Trigonal NbMo2 from first principles

NbMo2 was modelled from WMo2 (P-3m1; itself made from Mo by substitution) by replacing W by Nb.

We optimised the atoms and lattice with plane-wave PBEsol, keeping the symmetry. For comparison we relaxed it with the machine-learned potential MACE-MPA-0.

Computing times, on virtual CPUs of a shared Intel Xeon (Granite Rapids) server
Method | k-points | One run
PBEsol | 10×10×14 | 42 s on 1 CPU
MACE-MPA-0 | n/a | under 1 s on 1 CPU
One run is the wall time to compute the 3-atom cell from scratch, at fixed geometry with those k-points, plus any analysis of its bands, orbitals and charges, which differs between methods.

The density of states is a broadened average over interpolated bands, and can be 20% or more from the value at the Fermi level itself. The Fermi velocity is from interpolated bands, which at times puts it 10 to 20% too low.

The crystal is trigonal, P-3m1 (No. 164), with a = 4.475 Å, c = 2.761 Å. Its sites are Mo 2d (2/3, 1/3, 0.338); Nb 1a (0, 0, 0).

Property | PBEsol | MACE-MPA-0
Formation energy (eV/atom) | −0.087 | −0.080
Volume per atom (Å³) | 15.96 | 16.46
Bulk modulus (GPa) | 248 | 281
Density of states at E_F (states/eV per atom) | 0.52 | n/a
Shear modulus (GPa) | 103 | 93
Debye temperature from elasticity (K) | 427 | 410
Highest phonon at Γ (cm⁻¹) | 238 | 231
Mean Fermi velocity (10⁵ m/s) | 8.1 | n/a

It has no band gap in PBEsol, and the states at the Fermi level are mainly Mo d and Nb d.

At 0 K, PBEsol finds no imaginary vibration at the zone centre.